Relaxed structures: Ti2Cr2C3N

Films of Ti2Cr2C3N with (11-20) faces were cut to different thicknesses. Each has the bulk's composition, and bare surfaces. Indices refer to the conventional cell of the ordered crystal (R-3m). The in-plane lattice was held at the bulk's, and all atoms relaxed.

The (11-20) surface of Ti2Cr2C3N (R-3m), 4.4 Å film, relaxed in r2SCAN:
24
Lattice="9.7422 0.0022 0 -0.892 5.0241 0 0 0 15.9279" pbc="T T F"
C 4.871 0.001 6.421
C 2.346 1.394 6.458
N -0.446 2.512 6.506
C 6.504 3.633 6.458
Ti 8.346 0.648 6.558
Ti 0.504 4.378 6.558
Cr 5.678 1.762 6.746
Cr 3.172 3.264 6.746
N 0 0 7.964
Cr 3.414 0.75 7.964
C 7.008 1.159 7.964
Ti 0.886 1.938 7.964
C 4.425 2.513 7.964
Ti 7.965 3.088 7.964
C 1.842 3.867 7.964
Cr 5.436 4.277 7.964
Cr 5.678 1.762 9.182
Cr 3.172 3.264 9.182
Ti 8.346 0.648 9.37
N -0.446 2.512 9.422
Ti 0.504 4.378 9.37
C 4.871 0.001 9.507
C 2.346 1.394 9.47
C 6.504 3.633 9.47

The (11-20) surface of Ti2Cr2C3N (R-3m), 4.4 Å film, relaxed in PBEsol:
24
Lattice="9.6693 -0.0001 0 -0.8866 4.9932 0 0 0 15.9279" pbc="T T F"
C 4.835 0 6.433
C 2.34 1.394 6.453
N -0.443 2.497 6.508
C 6.443 3.6 6.453
Ti 8.306 0.646 6.566
Ti 0.477 4.347 6.566
Cr 5.637 1.77 6.751
Cr 3.146 3.223 6.751
N 0 0 7.964
Cr 3.411 0.718 7.964
C 6.969 1.156 7.964
Ti 0.886 1.922 7.964
C 4.391 2.497 7.964
Ti 7.896 3.071 7.964
C 1.814 3.837 7.964
Cr 5.372 4.275 7.964
Cr 5.637 1.77 9.177
Cr 3.146 3.223 9.177
Ti 8.306 0.646 9.362
N -0.443 2.497 9.42
Ti 0.477 4.347 9.362
C 4.835 0 9.495
C 2.34 1.394 9.475
C 6.443 3.6 9.475

The (11-20) surface of Ti2Cr2C3N (R-3m), 4.4 Å film, relaxed in r2SCAN+rVV10:
24
Lattice="9.7225 0.0011 0 -0.8908 5.0172 0 0 0 15.9279" pbc="T T F"
C 4.861 0.001 6.42
C 2.341 1.391 6.455
N -0.445 2.509 6.507
C 6.49 3.627 6.455
Ti 8.331 0.647 6.556
Ti 0.501 4.371 6.556
Cr 5.667 1.762 6.745
Cr 3.165 3.256 6.745
N 0 0 7.964
Cr 3.411 0.745 7.964
C 6.995 1.158 7.964
Ti 0.884 1.933 7.964
C 4.416 2.509 7.964
Ti 7.947 3.085 7.964
C 1.837 3.86 7.964
Cr 5.421 4.273 7.964
Cr 5.667 1.762 9.183
Cr 3.165 3.256 9.183
Ti 8.331 0.647 9.372
N -0.445 2.509 9.421
Ti 0.501 4.371 9.372
C 4.861 0.001 9.508
C 2.341 1.391 9.473
C 6.49 3.627 9.473

The (11-20) surface of Ti2Cr2C3N (R-3m), 5.9 Å film, relaxed in r2SCAN:
32
Lattice="9.7422 0.0022 0 -0.892 5.0241 0 0 0 17.3919" pbc="T T F"
C 4.871 0.001 6.506
C 2.337 1.408 6.457
N -0.446 2.512 6.503
C 6.513 3.619 6.457
Ti 8.37 0.664 6.553
Ti 0.48 4.363 6.553
Cr 5.672 1.823 6.844
Cr 3.179 3.203 6.844
N 0 0 7.838
Cr 3.496 0.627 7.782
Cr 5.354 4.399 7.782
C 7.028 1.208 7.949
Ti 0.927 1.908 7.863
Ti 7.923 3.118 7.863
C 1.822 3.818 7.949
C 4.425 2.513 8.008
C 4.871 0.001 9.384
C 2.268 1.306 9.443
C 6.582 3.72 9.443
Ti 8.37 0.606 9.529
Ti 0.481 4.42 9.529
Cr 5.8 1.887 9.61
N -0.446 2.512 9.554
Cr 3.05 3.139 9.61
Cr 3.625 0.691 10.548
Cr 5.226 4.335 10.548
Ti 0.926 1.85 10.839
Ti 7.924 3.176 10.839
N 0 0 10.889
C 6.959 1.107 10.935
C 4.425 2.513 10.886
C 1.891 3.92 10.935

The (11-20) surface of Ti2Cr2C3N (R-3m), 5.9 Å film, relaxed in PBEsol:
32
Lattice="9.6693 -0.0001 0 -0.8866 4.9932 0 0 0 17.3919" pbc="T T F"
C 4.835 0 6.5
C 2.33 1.406 6.463
N -0.443 2.497 6.502
C 6.453 3.587 6.463
Ti 8.308 0.658 6.566
Ti 0.474 4.336 6.566
Cr 5.624 1.812 6.853
Cr 3.159 3.181 6.853
Cr 3.468 0.625 7.811
Cr 5.315 4.368 7.811
N 0 0 7.86
Ti 0.911 1.895 7.881
Ti 7.872 3.099 7.881
C 6.971 1.2 7.964
C 4.391 2.497 8.039
C 1.811 3.793 7.964
C 4.835 0 9.353
C 2.255 1.297 9.428
C 6.528 3.696 9.428
Ti 8.315 0.602 9.511
N -0.443 2.497 9.532
Ti 0.467 4.391 9.511
Cr 5.758 1.871 9.581
Cr 3.024 3.122 9.581
Cr 3.602 0.685 10.539
Cr 5.181 4.308 10.539
Ti 0.918 1.839 10.826
Ti 7.865 3.154 10.826
N 0 0 10.89
C 6.896 1.091 10.929
C 4.391 2.497 10.892
C 1.886 3.903 10.929

The (11-20) surface of Ti2Cr2C3N (R-3m), 5.9 Å film, relaxed in r2SCAN+rVV10:
32
Lattice="9.7225 0.0011 0 -0.8908 5.0172 0 0 0 17.3919" pbc="T T F"
C 4.861 0.001 6.502
C 2.331 1.405 6.456
N -0.445 2.509 6.504
C 6.5 3.613 6.456
Ti 8.349 0.659 6.552
Ti 0.483 4.359 6.552
Cr 5.66 1.822 6.844
Cr 3.171 3.197 6.844
N 0 0 7.841
Cr 3.492 0.627 7.789
Cr 5.34 4.391 7.789
Ti 0.923 1.904 7.866
Ti 7.909 3.114 7.866
C 7.013 1.206 7.951
C 4.416 2.509 8.013
C 1.819 3.812 7.951
C 4.861 0.001 9.379
C 2.264 1.304 9.441
C 6.568 3.715 9.441
Ti 8.354 0.606 9.526
Ti 0.477 4.413 9.526
Cr 5.785 1.882 9.603
N -0.445 2.509 9.551
Cr 3.047 3.136 9.603
Cr 3.617 0.688 10.548
Cr 5.215 4.33 10.548
Ti 0.928 1.85 10.84
Ti 7.904 3.168 10.84
N 0 0 10.888
C 6.946 1.104 10.936
C 4.416 2.509 10.89
C 1.886 3.914 10.936

The (11-20) surface of Ti2Cr2C3N (R-3m), 7.3 Å film, relaxed in r2SCAN:
40
Lattice="9.7422 0.0022 0 -0.892 5.0241 0 0 0 18.8559" pbc="T T F"
C 4.871 0.001 6.441
C 2.397 1.406 6.42
C 6.454 3.621 6.42
Ti 8.313 0.627 6.533
N -0.446 2.512 6.487
Ti 0.537 4.399 6.533
Cr 5.638 1.836 6.796
Cr 3.212 3.191 6.796
Ti 0.942 1.909 7.845
Ti 7.908 3.118 7.845
N 0 0 7.855
C 7.021 1.239 7.928
C 1.829 3.788 7.928
Cr 3.606 0.531 8.015
C 4.425 2.513 8.024
Cr 5.244 4.495 8.015
C 4.871 0.001 9.428
Ti 8.386 0.613 9.428
C 2.292 1.29 9.428
Cr 5.839 1.852 9.428
N -0.446 2.512 9.428
Cr 3.011 3.174 9.428
C 6.558 3.736 9.428
Ti 0.464 4.414 9.428
Cr 3.606 0.531 10.841
C 4.425 2.513 10.832
Cr 5.244 4.495 10.841
C 7.021 1.239 10.928
C 1.829 3.788 10.928
N 0 0 11.001
Ti 0.942 1.909 11.011
Ti 7.908 3.118 11.011
Cr 5.638 1.836 12.059
Cr 3.212 3.191 12.059
Ti 8.313 0.627 12.323
Ti 0.537 4.399 12.323
C 4.871 0.001 12.415
C 2.397 1.406 12.436
N -0.446 2.512 12.369
C 6.454 3.621 12.436

The (11-20) surface of Ti2Cr2C3N (R-3m), 7.3 Å film, relaxed in PBEsol:
40
Lattice="9.6693 -0.0001 0 -0.8866 4.9932 0 0 0 18.8559" pbc="T T F"
C 4.835 0 6.435
C 2.41 1.397 6.443
C 6.373 3.596 6.443
N -0.443 2.497 6.491
Ti 8.265 0.638 6.55
Ti 0.518 4.355 6.55
Cr 5.587 1.818 6.811
Cr 3.196 3.175 6.811
N 0 0 7.871
C 6.971 1.229 7.939
Ti 0.938 1.893 7.867
Ti 7.845 3.101 7.867
C 1.812 3.764 7.939
Cr 3.57 0.531 8.015
Cr 5.213 4.462 8.015
C 4.391 2.497 8.056
C 4.835 0 9.428
Ti 8.331 0.607 9.428
C 2.285 1.283 9.428
Cr 5.798 1.83 9.428
N -0.443 2.497 9.428
Cr 2.984 3.163 9.428
C 6.497 3.71 9.428
Ti 0.451 4.386 9.428
Cr 3.57 0.531 10.841
C 4.391 2.497 10.8
Cr 5.213 4.462 10.841
C 6.971 1.229 10.917
C 1.812 3.764 10.917
N 0 0 10.985
Ti 0.938 1.893 10.989
Ti 7.845 3.101 10.989
Cr 5.587 1.818 12.045
Cr 3.196 3.175 12.045
Ti 8.265 0.638 12.305
Ti 0.518 4.355 12.305
C 4.835 0 12.421
C 2.41 1.397 12.413
N -0.443 2.497 12.365
C 6.373 3.596 12.413

The (11-20) surface of Ti2Cr2C3N (R-3m), 7.3 Å film, relaxed in r2SCAN+rVV10:
40
Lattice="9.7225 0.0011 0 -0.8908 5.0172 0 0 0 18.8559" pbc="T T F"
C 4.861 0.001 6.438
C 2.394 1.405 6.42
C 6.438 3.614 6.42
Ti 8.297 0.627 6.531
N -0.445 2.509 6.488
Ti 0.534 4.391 6.531
Cr 5.626 1.832 6.797
Cr 3.206 3.187 6.797
Ti 0.94 1.905 7.849
Ti 7.892 3.113 7.849
N 0 0 7.857
C 7.007 1.235 7.929
C 1.825 3.783 7.929
Cr 3.598 0.532 8.016
C 4.416 2.509 8.028
Cr 5.234 4.486 8.016
C 4.861 0.001 9.428
Ti 8.369 0.611 9.428
C 2.288 1.288 9.428
Cr 5.825 1.848 9.428
N -0.445 2.509 9.428
Cr 3.006 3.171 9.428
C 6.544 3.73 9.428
Ti 0.462 4.408 9.428
Cr 3.598 0.532 10.84
C 4.416 2.509 10.828
Cr 5.234 4.486 10.84
C 7.007 1.235 10.927
C 1.825 3.783 10.927
N 0 0 10.998
Ti 0.94 1.905 11.007
Ti 7.892 3.113 11.007
Cr 5.626 1.832 12.058
Cr 3.206 3.187 12.058
Ti 8.297 0.627 12.325
Ti 0.534 4.391 12.325
C 4.861 0.001 12.417
C 2.394 1.405 12.436
N -0.445 2.509 12.368
C 6.438 3.614 12.436
